Relaxed structures: ZrS2

The outermost plane of S on both faces of a (001) film of ZrS2 was replaced by O, Se or Te. The film has 30 atoms in its cell. They relaxed, at the in-plane lattice that an earlier step gave it.

A (001) film of ZrS2, about 13 Å thick, relaxed in PBEsol:
30
Lattice="7.2822 0 0 0 7.2822 0 0 0 23.3487" pbc="T T F"
S 3.641 1.934 6.345
S 3.641 5.348 6.345
S 0 1.931 6.558
S 0 5.351 6.558
Zr 1.95 3.641 6.747
Zr 5.332 3.641 6.747
S 1.802 0 9.118
S 5.48 0 9.118
Zr 0 1.777 9.072
Zr 0 5.505 9.072
S 1.792 3.641 9.18
S 5.49 3.641 9.18
S 0 1.784 11.633
S 0 5.498 11.633
Zr 1.821 0 11.674
Zr 5.462 0 11.674
S 3.641 1.784 11.715
S 3.641 5.498 11.715
S 1.839 0 14.23
S 5.443 0 14.23
S 1.849 3.641 14.169
S 5.433 3.641 14.169
Zr 3.641 1.777 14.277
Zr 3.641 5.505 14.277
Zr 1.691 3.641 16.602
Zr 5.591 3.641 16.602
S 3.641 1.931 16.791
S 3.641 5.351 16.791
S 0 1.934 17.004
S 0 5.348 17.004

A (001) film of ZrS2, about 13 Å thick, relaxed in r2SCAN:
30
Lattice="7.2822 0 0 0 7.2822 0 0 0 23.3487" pbc="T T F"
S 3.641 1.932 6.157
S 3.641 5.35 6.157
S 0 1.909 6.451
S 0 5.374 6.451
Zr 1.95 3.641 6.598
Zr 5.332 3.641 6.598
Zr 0 1.78 8.991
Zr 0 5.502 8.991
S 1.812 0 9.09
S 5.47 0 9.09
S 1.808 3.641 9.053
S 5.475 3.641 9.053
S 0 1.795 11.583
S 0 5.487 11.583
Zr 1.821 0 11.674
Zr 5.462 0 11.674
S 3.641 1.795 11.766
S 3.641 5.487 11.766
S 1.829 0 14.258
S 5.453 0 14.258
S 1.833 3.641 14.295
S 5.449 3.641 14.295
Zr 3.641 1.78 14.357
Zr 3.641 5.502 14.357
Zr 1.691 3.641 16.75
Zr 5.591 3.641 16.75
S 3.641 1.909 16.897
S 3.641 5.374 16.897
S 0 1.932 17.192
S 0 5.35 17.192

A (001) film of ZrS2, about 13 Å thick, with O for the outermost S, relaxed in PBEsol:
30
Lattice="7.2822 0 0 0 7.2822 0 0 0 23.6591" pbc="T T F"
S 0 1.995 6.727
S 0 5.287 6.727
O 3.641 2.38 6.774
O 3.641 4.902 6.774
Zr 2.131 3.641 6.981
Zr 5.151 3.641 6.981
Zr 0 1.773 9.2
Zr 0 5.51 9.2
S 1.806 0 9.266
S 5.476 0 9.266
S 1.8 3.641 9.393
S 5.482 3.641 9.393
Zr 1.821 0 11.83
Zr 5.462 0 11.83
S 0 1.779 11.779
S 0 5.503 11.779
S 3.641 1.779 11.88
S 3.641 5.503 11.88
S 1.841 3.641 14.266
S 5.441 3.641 14.266
S 1.835 0 14.393
S 5.447 0 14.393
Zr 3.641 1.773 14.459
Zr 3.641 5.51 14.459
Zr 1.51 3.641 16.678
Zr 5.772 3.641 16.678
S 3.641 1.995 16.933
O 0 2.38 16.886
O 0 4.902 16.886
S 3.641 5.287 16.933

A (001) film of ZrS2, about 13 Å thick, with O for the outermost S, relaxed in r2SCAN:
30
Lattice="7.2822 0 0 0 7.2822 0 0 0 23.6591" pbc="T T F"
S 0 1.962 6.621
O 3.641 2.381 6.626
O 3.641 4.901 6.626
S 0 5.32 6.621
Zr 2.126 3.641 6.841
Zr 5.157 3.641 6.841
Zr 0 1.774 9.122
Zr 0 5.508 9.122
S 1.817 0 9.236
S 5.465 0 9.236
S 1.815 3.641 9.272
S 5.467 3.641 9.272
S 0 1.789 11.731
S 0 5.493 11.731
Zr 1.821 0 11.83
Zr 5.462 0 11.83
S 3.641 1.789 11.928
S 3.641 5.493 11.928
S 1.824 0 14.423
S 5.458 0 14.423
S 1.826 3.641 14.387
S 5.456 3.641 14.387
Zr 3.641 1.774 14.537
Zr 3.641 5.508 14.537
Zr 1.515 3.641 16.818
Zr 5.767 3.641 16.818
S 3.641 1.962 17.038
O 0 2.381 17.033
O 0 4.901 17.033
S 3.641 5.32 17.038

A (001) film of ZrS2, about 13 Å thick, with Se for the outermost S, relaxed in PBEsol:
30
Lattice="7.2822 0 0 0 7.2822 0 0 0 23.6591" pbc="T T F"
Se 3.641 1.82 6.361
Se 3.641 5.462 6.361
S 0 1.916 6.71
S 0 5.366 6.71
Zr 1.898 3.641 6.884
Zr 5.384 3.641 6.884
Zr 0 1.779 9.246
Zr 0 5.503 9.246
S 1.8 0 9.276
S 5.482 0 9.276
S 1.798 3.641 9.314
S 5.484 3.641 9.314
Zr 1.821 0 11.83
Zr 5.462 0 11.83
S 0 1.789 11.791
S 0 5.493 11.791
S 3.641 1.789 11.868
S 3.641 5.493 11.868
S 1.843 3.641 14.345
S 5.44 3.641 14.345
S 1.841 0 14.383
S 5.441 0 14.383
Zr 3.641 1.779 14.413
Zr 3.641 5.503 14.413
Zr 1.743 3.641 16.775
Zr 5.539 3.641 16.775
S 3.641 1.916 16.949
S 3.641 5.366 16.949
Se 0 1.82 17.299
Se 0 5.462 17.299

A (001) film of ZrS2, about 13 Å thick, with Se for the outermost S, relaxed in r2SCAN:
30
Lattice="7.2822 0 0 0 7.2822 0 0 0 23.6591" pbc="T T F"
Se 3.641 1.819 6.187
Se 3.641 5.464 6.187
S 0 1.897 6.605
S 0 5.386 6.605
Zr 1.911 3.641 6.735
Zr 5.371 3.641 6.735
S 1.811 0 9.247
S 5.471 0 9.247
Zr 0 1.782 9.154
S 1.808 3.641 9.195
S 5.474 3.641 9.195
Zr 0 5.5 9.154
S 0 1.796 11.741
S 0 5.486 11.741
Zr 1.821 0 11.83
Zr 5.462 0 11.83
S 3.641 1.796 11.918
S 3.641 5.486 11.918
S 1.83 0 14.412
S 5.452 0 14.412
Zr 3.641 1.782 14.506
S 1.833 3.641 14.464
S 5.449 3.641 14.464
Zr 3.641 5.5 14.506
Zr 1.73 3.641 16.924
Zr 5.552 3.641 16.924
S 3.641 1.897 17.054
S 3.641 5.386 17.054
Se 0 1.819 17.472
Se 0 5.464 17.472

A (001) film of ZrS2, about 13 Å thick, with Te for the outermost S, relaxed in PBEsol:
30
Lattice="7.2822 0 0 0 7.2822 0 0 0 23.6591" pbc="T T F"
Te 3.641 1.763 5.837
Te 3.641 5.52 5.837
S 0 1.882 6.703
S 0 5.4 6.703
Zr 1.775 3.641 6.878
Zr 5.507 3.641 6.878
S 1.792 0 9.272
S 5.49 0 9.272
Zr 0 1.776 9.307
S 1.813 3.641 9.288
S 5.469 3.641 9.288
Zr 0 5.507 9.307
Zr 1.821 0 11.83
Zr 5.462 0 11.83
S 0 1.791 11.819
S 3.641 1.791 11.84
S 0 5.491 11.819
S 3.641 5.491 11.84
S 1.849 0 14.387
S 5.433 0 14.387
Zr 3.641 1.776 14.352
S 1.828 3.641 14.371
S 5.454 3.641 14.371
Zr 3.641 5.507 14.352
Zr 1.866 3.641 16.781
Zr 5.416 3.641 16.781
S 3.641 1.882 16.956
S 3.641 5.4 16.956
Te 0 1.763 17.823
Te 0 5.52 17.823

A (001) film of ZrS2, about 13 Å thick, with Te for the outermost S, relaxed in r2SCAN:
30
Lattice="7.2822 0 0 0 7.2822 0 0 0 23.6591" pbc="T T F"
Te 3.641 1.778 5.61
Te 3.641 5.504 5.61
S 0 1.87 6.59
S 0 5.412 6.59
Zr 1.784 3.641 6.722
Zr 5.498 3.641 6.722
S 1.804 0 9.245
S 5.479 0 9.245
Zr 0 1.78 9.226
S 1.829 3.641 9.153
S 5.453 3.641 9.153
Zr 0 5.503 9.226
Zr 1.821 0 11.83
Zr 5.462 0 11.83
S 0 1.803 11.762
S 0 5.479 11.762
S 3.641 1.803 11.897
S 3.641 5.479 11.897
S 1.837 0 14.414
S 5.445 0 14.414
Zr 3.641 1.78 14.433
Zr 3.641 5.503 14.433
S 1.812 3.641 14.506
S 5.47 3.641 14.506
Zr 1.857 3.641 16.937
Zr 5.425 3.641 16.937
S 3.641 1.87 17.069
S 3.641 5.412 17.069
Te 0 1.778 18.049
Te 0 5.504 18.049
